Cubic Sr3NF3 from first principles

This crystal was derived from Mg3NF3 (Pm-3m) by replacing Mg by Sr.

How was it computed?
We optimised the atoms and lattice with plane-wave r2SCAN in VASP, keeping the symmetry. We then ran the hybrid HSE06 (Quantum ESPRESSO) on the result. For comparison we relaxed it with PBEsol (VASP).

Computing times, on virtual CPUs of a shared AMD EPYC server
Method | k-points | One run
r2SCAN (VASP) | 6×6×6 | not given
PBEsol (VASP) | 6×6×6 | not given
GLLB-SC (GPAW) | 6×6×6 | 2 min on 2 CPUs
HSE12 (VASP) | 3×3×3 | not given
HSE06 (Quantum ESPRESSO) | 3×3×3 | not given
One run is the wall time to compute the 7-atom cell from scratch, at fixed geometry with those k-points, plus any analysis of its bands, orbitals and charges, which differs between methods.

The thermal expansion is from quasi-harmonic theory to first order, for the perfect crystal. Against 74 measured crystals, r2SCAN's mean coefficient was typically 10% off, and one time in ten 30% or more. PBEsol's was no worse, at 9% and 21%. The phonons were computed in supercells, with k-meshes of their own. The learned potential's expansion is only a rough guide: typically 10% off PBEsol's, and at times a third or more.

Where are the atoms?
data_Sr3NF3
_symmetry_space_group_name_H-M 'Pm-3m'
_symmetry_Int_Tables_number 221
_cell_length_a 5.151
_cell_length_b 5.151
_cell_length_c 5.151
_cell_angle_alpha 90
_cell_angle_beta 90
_cell_angle_gamma 90
loop_
_atom_site_label
_atom_site_fract_x
_atom_site_fract_y
_atom_site_fract_z
N1 0.5 0.5 0.5
F1 0 0 0.5
Sr1 0 0.5 0.5

What is known of its stability?
At 0 K, r2SCAN finds no imaginary vibration at the zone centre.

What does the calculation predict?
Property | r2SCAN | HSE06 | PBEsol
Band gap (eV) | 1.50 | 2.14 | 1.14
Formation energy (eV/atom) | −2.940 | n/a | −2.726
Volume per atom (Å³) | 19.52 | n/a | 19.14
Mean linear thermal expansion coefficient at 300 K (10⁻⁶/K) | 13.6 | n/a | 14.3

In r2SCAN the gap is direct; the valence edge is mainly N p. GLLB-SC in the program GPAW disagrees on the band gap, giving 3.73 eV.